Relaxed structures: Sr3CaO4

In Sr3CaO4, every Sr atom was replaced by Cd, Ba or Pb. Each began in the structure of Sr3CaO4, and the atoms and the lattice relaxed within its symmetry.

Sr3CaO4 (Cmmm), relaxed in PBEsol (VASP):
{"group": "Cmmm", "cell": {"a": 7.146, "b": 10.098, "c": 3.571}, "sites": [["Ca", "2b", 0, 0.5, 0], ["O", "4h", 0.2412, 0.5, 0.5], ["O", "4i", 0, 0.255, 0], ["Sr", "2a", 0, 0, 0], ["Sr", "4f", 0.25, 0.25, 0.5]]}

Sr3CaO4 (Cmmm), relaxed in WC (SIESTA):
{"group": "Cmmm", "cell": {"a": 7.148, "b": 10.103, "c": 3.572}, "sites": [["Ca", "2b", 0, 0.5, 0], ["O", "4h", 0.241, 0.5, 0.5], ["O", "4i", 0, 0.255, 0], ["Sr", "2a", 0, 0, 0], ["Sr", "4f", 0.25, 0.25, 0.5]]}

Cd3CaO4 (Cmmm), relaxed in r2SCAN (VASP):
{"group": "Cmmm", "cell": {"a": 6.676, "b": 9.47, "c": 3.371}, "sites": [["Ca", "2b", 0, 0.5, 0], ["Cd", "2a", 0, 0, 0], ["Cd", "4f", 0.25, 0.25, 0.5], ["O", "4h", 0.2487, 0.5, 0.5], ["O", "4i", 0, 0.2493, 0]]}

Cd3CaO4 (Cmmm), relaxed in PBEsol (VASP):
{"group": "Cmmm", "cell": {"a": 6.638, "b": 9.427, "c": 3.36}, "sites": [["Ca", "2b", 0, 0.5, 0], ["Cd", "2a", 0, 0, 0], ["Cd", "4f", 0.25, 0.25, 0.5], ["O", "4h", 0.2479, 0.5, 0.5], ["O", "4i", 0, 0.2492, 0]]}

Ba3CaO4 (Cmmm), unstable to distortion according to a learned potential, relaxed in r2SCAN (VASP):
{"group": "Cmmm", "cell": {"a": 7.616, "b": 10.731, "c": 3.805}, "sites": [["Ba", "2a", 0, 0, 0], ["Ba", "4f", 0.25, 0.25, 0.5], ["Ca", "2b", 0, 0.5, 0], ["O", "4h", 0.2351, 0.5, 0.5], ["O", "4i", 0, 0.2638, 0]]}

Ba3CaO4 (Cmmm), unstable to distortion according to a learned potential, relaxed in PBEsol (VASP):
{"group": "Cmmm", "cell": {"a": 7.548, "b": 10.636, "c": 3.772}, "sites": [["Ba", "2a", 0, 0, 0], ["Ba", "4f", 0.25, 0.25, 0.5], ["Ca", "2b", 0, 0.5, 0], ["O", "4h", 0.2358, 0.5, 0.5], ["O", "4i", 0, 0.2637, 0]]}

Pb3CaO4 (Cmmm), unstable to distortion according to a learned potential, relaxed in PBEsol (VASP):
{"group": "Cmmm", "cell": {"a": 7.229, "b": 10.172, "c": 3.582}, "sites": [["Ca", "2b", 0, 0.5, 0], ["O", "4h", 0.2302, 0.5, 0.5], ["O", "4i", 0, 0.2618, 0], ["Pb", "2a", 0, 0, 0], ["Pb", "4f", 0.25, 0.25, 0.5]]}

Pb3CaO4 (Cmmm), unstable to distortion according to a learned potential, relaxed in WC (SIESTA):
{"group": "Cmmm", "cell": {"a": 7.251, "b": 10.208, "c": 3.596}, "sites": [["Ca", "2b", 0, 0.5, 0], ["O", "4h", 0.2297, 0.5, 0.5], ["O", "4i", 0, 0.262, 0], ["Pb", "2a", 0, 0, 0], ["Pb", "4f", 0.25, 0.25, 0.5]]}

Cd3CaO4 (Cmmm), held on the lattice of Sr3CaO4, relaxed in r2SCAN (VASP):
{"group": "Cmmm", "cell": {"a": 7.195, "b": 10.167, "c": 3.595}, "sites": [["Ca", "2b", 0, 0.5, 0], ["Cd", "2a", 0, 0, 0], ["Cd", "4f", 0.25, 0.25, 0.5], ["O", "4h", 0.2483, 0.5, 0.5], ["O", "4i", 0, 0.2484, 0]]}

Cd3CaO4 (Cmmm), held on the lattice of Sr3CaO4, relaxed in PBEsol (VASP):
{"group": "Cmmm", "cell": {"a": 7.146, "b": 10.098, "c": 3.571}, "sites": [["Ca", "2b", 0, 0.5, 0], ["Cd", "2a", 0, 0, 0], ["Cd", "4f", 0.25, 0.25, 0.5], ["O", "4h", 0.2465, 0.5, 0.5], ["O", "4i", 0, 0.2469, 0]]}
